Relaxed structures: LaBiO4

In LaBiO4, one Bi atom in 4 was replaced by Ge or Hf. All runs used one cell of 24 atoms, in which the atoms and the lattice relaxed.

LaBiO4 (P21/c), relaxed in r2SCAN:
{"group": "P2_1/c", "cell": {"a": 7.946, "b": 5.706, "c": 8.002, "beta": 99.05}, "sites": [["Bi", "4e", 0.3376, 0.7305, 0.1909], ["La", "4e", 0.1429, 0.2324, 0.3959], ["O", "4e", 0.117, 0.5147, 0.1681], ["O", "4e", 0.1631, 0.5036, 0.626], ["O", "4e", 0.3283, 0.6259, 0.9363], ["O", "4e", 0.4304, 0.0959, 0.8062]]}

LaBiO4 (P21/c), relaxed in PBEsol:
{"group": "P2_1/c", "cell": {"a": 7.912, "b": 5.676, "c": 7.973, "beta": 98.54}, "sites": [["Bi", "4e", 0.3383, 0.7297, 0.1884], ["La", "4e", 0.1399, 0.2332, 0.3947], ["O", "4e", 0.1162, 0.511, 0.166], ["O", "4e", 0.1598, 0.5046, 0.6248], ["O", "4e", 0.3278, 0.6197, 0.9334], ["O", "4e", 0.427, 0.0977, 0.8096]]}

LaBiO4 (P21/c), relaxed in r2SCAN+D3(BJ)-ATM:
{"group": "P2_1/c", "cell": {"a": 7.92, "b": 5.694, "c": 7.983, "beta": 98.97}, "sites": [["Bi", "4e", 0.3378, 0.7301, 0.1907], ["La", "4e", 0.1428, 0.2326, 0.3961], ["O", "4e", 0.1169, 0.514, 0.1677], ["O", "4e", 0.1626, 0.5044, 0.6258], ["O", "4e", 0.3293, 0.6253, 0.9362], ["O", "4e", 0.4301, 0.096, 0.8072]]}

LaBiO4 (P21/c), relaxed in HSE06:
{"group": "P2_1/c", "cell": {"a": 7.932, "b": 5.675, "c": 7.97, "beta": 99.33}, "sites": [["Bi", "4e", 0.3371, 0.7315, 0.1922], ["La", "4e", 0.1442, 0.2308, 0.3956], ["O", "4e", 0.1178, 0.5172, 0.1694], ["O", "4e", 0.166, 0.5012, 0.6266], ["O", "4e", 0.3276, 0.6293, 0.9381], ["O", "4e", 0.4329, 0.094, 0.8038]]}

LaBiO4 (P21/c), relaxed in r2SCANh:
{"group": "P2_1/c", "cell": {"a": 7.918, "b": 5.686, "c": 7.975, "beta": 99.25}, "sites": [["Bi", "4e", 0.3373, 0.7307, 0.192], ["La", "4e", 0.144, 0.2318, 0.3964], ["O", "4e", 0.1175, 0.5158, 0.1687], ["O", "4e", 0.1642, 0.5034, 0.6267], ["O", "4e", 0.3287, 0.6289, 0.9376], ["O", "4e", 0.432, 0.0951, 0.8046]]}

Ge substituting for Bi in LaBiO4 (P21/c), 1 in 4, spin-polarized, relaxed in r2SCAN:
24
Lattice="0.0272 -5.6693 0.001 -7.7852 0.038 0.0702 1.2422 -0.0045 -7.8478" pbc="T T T"
O -1.535 -2.12 -7.348
La 0.013 -4.129 -7.079
O -5.35 0.022 -6.775
O -5.748 -2.864 -6.565
O -2.274 -5.077 -6.244
Bi -4.099 -4.117 -6.202
Bi -1.677 -1.296 -5.419
O -3.488 -2.312 -5.256
O 0.017 -0.067 -5.261
O -0.36 -2.805 -4.945
La -5.818 -1.302 -4.599
O -4.507 -4.851 -4.241
O -1.921 -0.764 -3.425
La -0.587 -4.329 -3.113
O -5.997 -2.905 -2.847
O -6.412 -5.455 -2.528
Ge -4.901 -4.337 -2.484
O -3.29 -3.469 -2.113
O -4.273 -0.439 -1.683
Bi -2.508 -1.484 -1.512
O -0.786 -2.731 -1.353
O -1.11 -0.034 -0.972
La -6.516 -1.444 -0.819
O -5.09 -3.651 -0.538

Ge substituting for Bi in LaBiO4 (P21/c), 1 in 4, spin-polarized, relaxed in PBEsol:
24
Lattice="0.0068 -5.6279 0.0031 -7.7915 0.0096 0.0745 1.2481 0.003 -7.7824" pbc="T T T"
O -1.491 -2.183 -7.286
La 0.048 -4.134 -6.986
O -5.438 -5.605 -6.691
O -5.823 -2.82 -6.457
O -2.274 -5.047 -6.211
Bi -4.126 -4.083 -6.239
Bi -1.699 -1.31 -5.377
O -3.555 -2.243 -5.31
O 0.006 -0.079 -5.173
O -0.381 -2.809 -4.856
La -5.817 -1.286 -4.553
O -4.536 -4.822 -4.199
O -1.996 -0.728 -3.398
La -0.651 -4.34 -3.073
O -5.939 -2.865 -2.791
O -6.408 -5.405 -2.489
Ge -4.842 -4.305 -2.349
O -3.158 -3.455 -2.323
O -4.279 -0.424 -1.583
Bi -2.511 -1.54 -1.506
O -0.747 -2.763 -1.327
O -1.1 -0.08 -0.968
La -6.554 -1.475 -0.773
O -5.169 -3.584 -0.54

Ge substituting for Bi in LaBiO4 (P21/c), 1 in 4, spin-polarized, relaxed in r2SCAN+D3(BJ)-ATM:
24
Lattice="0.0239 -5.6586 0.0012 -7.7606 0.0335 0.0673 1.2356 -0.0035 -7.8286" pbc="T T T"
O -1.553 -2.124 -7.332
La 0.012 -4.121 -7.063
O -5.338 0.025 -6.76
O -5.732 -2.854 -6.553
O -2.269 -5.071 -6.241
Bi -4.088 -4.108 -6.191
Bi -1.675 -1.293 -5.408
O -3.478 -2.314 -5.229
O 0.015 -0.065 -5.248
O -0.358 -2.798 -4.935
La -5.799 -1.302 -4.586
O -4.484 -4.847 -4.231
O -1.919 -0.763 -3.417
La -0.597 -4.319 -3.108
O -5.981 -2.903 -2.843
O -6.4 -5.448 -2.529
Ge -4.888 -4.333 -2.479
O -3.275 -3.467 -2.11
O -4.264 -0.437 -1.679
Bi -2.503 -1.484 -1.508
O -0.784 -2.728 -1.346
O -1.105 -0.04 -0.967
La -6.498 -1.443 -0.818
O -5.075 -3.647 -0.541

Ge substituting for Bi in LaBiO4 (P21/c), 1 in 4, spin-polarized, relaxed in HSE06:
24
Lattice="0.052 -5.6319 0.0012 -7.7655 0.0719 0.094 1.2629 -0.0095 -7.8601" pbc="T T T"
O -1.478 -2.058 -7.359
La 0.001 -4.088 -7.104
O -5.285 0.006 -6.755
O -5.711 -2.868 -6.543
O -2.259 -5.027 -6.217
Bi -4.073 -4.089 -6.149
Bi -1.655 -1.277 -5.424
O -3.46 -2.274 -5.294
O 0.022 -0.058 -5.281
O -0.351 -2.776 -4.95
La -5.813 -1.284 -4.599
O -4.47 -4.813 -4.229
O -1.907 -0.757 -3.44
La -0.538 -4.3 -3.107
O -5.945 -2.864 -2.824
O -6.345 -5.399 -2.506
Ge -4.831 -4.286 -2.487
O -3.248 -3.401 -2.115
O -4.213 -0.4 -1.647
Bi -2.481 -1.469 -1.528
O -0.762 -2.693 -1.355
O -1.111 -0.014 -0.988
La -6.473 -1.396 -0.8
O -5.076 -3.616 -0.478

Ge substituting for Bi in LaBiO4 (P21/c), 1 in 4, spin-polarized, relaxed in r2SCANh:
24
Lattice="0.038 -5.6424 0.001 -7.7477 0.0528 0.0956 1.2617 -0.0067 -7.8544" pbc="T T T"
O -1.506 -2.082 -7.356
La 0.017 -4.107 -7.098
O -5.297 0.025 -6.752
O -5.698 -2.856 -6.546
O -2.255 -5.045 -6.221
Bi -4.067 -4.094 -6.153
Bi -1.648 -1.285 -5.423
O -3.45 -2.29 -5.264
O 0.028 -0.061 -5.27
O -0.337 -2.785 -4.953
La -5.786 -1.294 -4.579
O -4.46 -4.822 -4.221
O -1.895 -0.778 -3.432
La -0.572 -4.306 -3.114
O -5.938 -2.88 -2.817
O -6.354 -5.41 -2.505
Ge -4.839 -4.308 -2.475
O -3.248 -3.433 -2.112
O -4.22 -0.414 -1.667
Bi -2.484 -1.485 -1.523
O -0.766 -2.714 -1.347
O -1.102 -0.036 -0.981
La -6.471 -1.411 -0.794
O -5.063 -3.642 -0.49

Hf substituting for Bi in LaBiO4 (P21/c), 1 in 4, spin-polarized, relaxed in r2SCAN:
24
Lattice="-0.0023 -5.6791 0.0022 -7.8971 -0.0032 0.0134 1.2036 0.0035 -7.8881" pbc="T T T"
O -1.48 -2.137 -7.376
La -0.049 -4.162 -7.069
O -5.575 -5.656 -6.889
O -5.981 -2.915 -6.537
O -2.417 -5.124 -6.359
Bi -4.258 -4.141 -6.374
O -3.676 -2.267 -5.476
Bi -1.833 -1.301 -5.448
O -0.1 -0.081 -5.263
O -0.527 -2.81 -4.922
La -6.021 -1.32 -4.711
O -4.611 -4.906 -4.417
O -2.109 -0.678 -3.456
La -0.641 -4.358 -3.109
O -6.159 -2.91 -2.908
O -6.566 -5.611 -2.627
Hf -4.848 -4.383 -2.412
O -3.06 -3.352 -2.443
Bi -2.475 -1.55 -1.515
O -4.283 -0.561 -1.531
O -0.718 -2.762 -1.302
O -1.158 -0.031 -1.007
La -6.594 -1.535 -0.821
O -5.212 -3.594 -0.497

Hf substituting for Bi in LaBiO4 (P21/c), 1 in 4, spin-polarized, relaxed in PBEsol:
24
Lattice="0.0005 -5.6447 0.003 -7.8557 0.0006 -0.0173 1.1666 0.0041 -7.8582" pbc="T T T"
O -1.518 -2.162 -7.338
La -0.055 -4.141 -7.039
O -5.6 -5.611 -6.907
O -5.975 -2.874 -6.549
O -2.395 -5.087 -6.383
Bi -4.25 -4.114 -6.385
O -3.706 -2.241 -5.442
Bi -1.853 -1.284 -5.416
O -0.114 -0.055 -5.226
O -0.515 -2.785 -4.902
La -6.019 -1.308 -4.718
O -4.598 -4.905 -4.439
O -2.102 -0.635 -3.427
La -0.608 -4.319 -3.085
O -6.16 -2.895 -2.929
O -6.537 -5.599 -2.65
Hf -4.836 -4.35 -2.453
O -3.035 -3.339 -2.481
Bi -2.484 -1.549 -1.507
O -4.3 -0.552 -1.528
O -0.72 -2.766 -1.271
O -1.132 -0.042 -0.998
La -6.577 -1.526 -0.856
O -5.174 -3.541 -0.539

Hf substituting for Bi in LaBiO4 (P21/c), 1 in 4, spin-polarized, relaxed in r2SCAN+D3(BJ)-ATM:
24
Lattice="-0.0033 -5.6671 0.0021 -7.8743 -0.0046 0.0073 1.1941 0.0037 -7.8718" pbc="T T T"
O -1.486 -2.137 -7.361
La -0.053 -4.156 -7.057
O -5.568 -5.642 -6.878
O -5.969 -2.906 -6.532
O -2.412 -5.112 -6.352
Bi -4.249 -4.13 -6.369
O -3.672 -2.264 -5.464
Bi -1.834 -1.297 -5.437
O -0.105 -0.079 -5.25
O -0.527 -2.8 -4.91
La -6.008 -1.319 -4.706
O -4.593 -4.9 -4.414
O -2.123 -0.671 -3.451
La -0.646 -4.349 -3.106
O -6.145 -2.909 -2.91
O -6.55 -5.6 -2.631
Hf -4.831 -4.379 -2.408
O -3.049 -3.345 -2.449
Bi -2.471 -1.55 -1.511
O -4.276 -0.562 -1.522
O -0.716 -2.76 -1.3
O -1.152 -0.036 -1.005
La -6.578 -1.53 -0.823
O -5.192 -3.584 -0.503

Hf substituting for Bi in LaBiO4 (P21/c), 1 in 4, spin-polarized, relaxed in HSE06:
24
Lattice="-0.0654 -5.682 0.0114 -7.9351 -0.0909 0.0443 1.2404 0.0297 -7.8403" pbc="T T T"
O -1.431 -2.17 -7.332
La -0.018 -4.159 -6.992
O -5.653 -5.635 -6.813
O -6.009 -2.902 -6.454
O -2.495 -5.178 -6.278
Bi -4.301 -4.143 -6.294
O -3.665 -2.273 -5.481
Bi -1.819 -1.351 -5.426
O -0.106 -0.138 -5.248
O -0.598 -2.893 -4.863
La -5.964 -1.214 -4.729
O -4.685 -4.885 -4.36
O -2.128 -0.787 -3.429
La -0.857 -4.466 -3.098
O -6.043 -2.82 -2.865
O -6.675 -5.501 -2.55
Hf -4.859 -4.53 -2.299
O -3.126 -3.415 -2.345
Bi -2.467 -1.639 -1.495
O -4.303 -0.697 -1.547
O -0.692 -2.803 -1.344
O -1.208 -0.096 -0.972
La -6.711 -1.562 -0.747
O -5.309 -3.663 -0.453

Hf substituting for Bi in LaBiO4 (P21/c), 1 in 4, spin-polarized, relaxed in r2SCANh:
24
Lattice="-0.0582 -5.6839 0.0071 -7.92 -0.081 0.0442 1.238 0.0223 -7.8428" pbc="T T T"
O -1.441 -2.173 -7.336
La -0.015 -4.167 -7.004
O -5.635 -5.641 -6.815
O -5.992 -2.902 -6.464
O -2.467 -5.17 -6.286
Bi -4.283 -4.148 -6.298
O -3.657 -2.274 -5.474
Bi -1.811 -1.346 -5.427
O -0.097 -0.132 -5.244
O -0.564 -2.876 -4.869
La -5.957 -1.236 -4.715
O -4.659 -4.891 -4.361
O -2.124 -0.783 -3.429
La -0.846 -4.453 -3.111
O -6.068 -2.85 -2.863
O -6.66 -5.502 -2.557
O -3.12 -3.408 -2.365
Hf -4.849 -4.516 -2.311
O -4.308 -0.69 -1.555
Bi -2.468 -1.633 -1.497
O -0.694 -2.806 -1.338
O -1.2 -0.094 -0.976
La -6.689 -1.56 -0.745
O -5.279 -3.662 -0.457
